Relaxed structures: SiO2

In SiO2, every Si atom was replaced by Ti, Sn or Hf. Each began in the structure of SiO2, and the atoms and the lattice relaxed within its symmetry.

SiO2 (P42/mnm), relaxed in BLYP (SIESTA):
{"group": "P4_2/mnm", "cell": {"a": 4.282, "c": 2.727}, "sites": [["O", "4f", 0.1923, 0.8077, 0.5], ["Si", "2a", 0, 0, 0]]}

TiO2 (P42/mnm), relaxed in BLYP (SIESTA):
{"group": "P4_2/mnm", "cell": {"a": 4.687, "c": 2.996}, "sites": [["O", "4f", 0.1944, 0.8056, 0.5], ["Ti", "2a", 0, 0, 0]]}

SnO2 (P42/mnm), relaxed in BLYP (SIESTA):
{"group": "P4_2/mnm", "cell": {"a": 4.937, "c": 3.323}, "sites": [["O", "4f", 0.1921, 0.8079, 0.5], ["Sn", "2a", 0, 0, 0]]}

HfO2 (P42/mnm), relaxed in BLYP (SIESTA):
{"group": "P4_2/mnm", "cell": {"a": 4.91, "c": 3.259}, "sites": [["Hf", "2a", 0, 0, 0], ["O", "4f", 0.1945, 0.8055, 0.5]]}
